Relaxed structures: PtAg5

Superlattices of PtAg5 and PtAu5 were built with (110) interfaces. Each has n planes of Ag and then n of Au, and n was varied. Indices refer to the conventional cell of the ordered crystal (P4/mmm). On the cubic axes of the simpler crystal in which Ag and Pt aren't told apart, (110) is of the type {100}. Each stands free: its atoms and lattice relaxed, so the two kinds of layer share one in-plane lattice. The two pure crystals are given unstrained, in the same structure.

PtAg5 (P4/mmm), relaxed in r2SCAN (VASP):
{"group": "P4/mmm", "cell": {"a": 2.865, "c": 12.332}, "sites": [["Ag", "1d", 0.5, 0.5, 0.5], ["Ag", "2g", 0, 0, 0.3307], ["Ag", "2h", 0.5, 0.5, 0.1619], ["Pt", "1a", 0, 0, 0]]}

PtAg5 (P4/mmm), relaxed in PBEsol (Quantum ESPRESSO):
{"group": "P4/mmm", "cell": {"a": 2.835, "c": 12.162}, "sites": [["Ag", "1d", 0.5, 0.5, 0.5], ["Ag", "2g", 0, 0, 0.331], ["Ag", "2h", 0.5, 0.5, 0.1624], ["Pt", "1a", 0, 0, 0]]}

Pt2Ag5Au5 (Pmmm), 1 + 1 superlattice, relaxed in PBEsol (Quantum ESPRESSO):
{"group": "Pmmm", "cell": {"a": 4.027, "b": 4.055, "c": 12.047}, "sites": [["Ag", "1g", 0, 0.5, 0.5], ["Ag", "2r", 0, 0.5, 0.1627], ["Ag", "2t", 0.5, 0.5, 0.3305], ["Au", "1d", 0.5, 0, 0.5], ["Au", "2q", 0, 0, 0.3309], ["Au", "2s", 0.5, 0, 0.1617], ["Pt", "1a", 0, 0, 0], ["Pt", "1f", 0.5, 0.5, 0]]}

Pt2Ag5Au5 (Pmma), 2 + 2 superlattice, relaxed in PBEsol (Quantum ESPRESSO):
{"group": "Pmma", "cell": {"a": 4.004, "b": 12.149, "c": 8.101}, "sites": [["Ag", "2f", 0.25, 0.5, 0.3749], ["Ag", "4k", 0.25, 0.1628, 0.3769], ["Ag", "4k", 0.25, 0.3315, 0.6246], ["Au", "2f", 0.25, 0.5, 0.8742], ["Au", "4k", 0.25, 0.1609, 0.8725], ["Au", "4k", 0.25, 0.3295, 0.1265], ["Pt", "2e", 0.25, 0, 0.1267], ["Pt", "2e", 0.25, 0, 0.6233]]}

PtAu5 (P4/mmm), relaxed in r2SCAN (VASP):
{"group": "P4/mmm", "cell": {"a": 2.916, "c": 12.112}, "sites": [["Au", "1d", 0.5, 0.5, 0.5], ["Au", "2g", 0, 0, 0.3297], ["Au", "2h", 0.5, 0.5, 0.1607], ["Pt", "1a", 0, 0, 0]]}

PtAu5 (P4/mmm), relaxed in PBEsol (Quantum ESPRESSO):
{"group": "P4/mmm", "cell": {"a": 2.88, "c": 12.006}, "sites": [["Au", "1d", 0.5, 0.5, 0.5], ["Au", "2g", 0, 0, 0.3302], ["Au", "2h", 0.5, 0.5, 0.1614], ["Pt", "1a", 0, 0, 0]]}
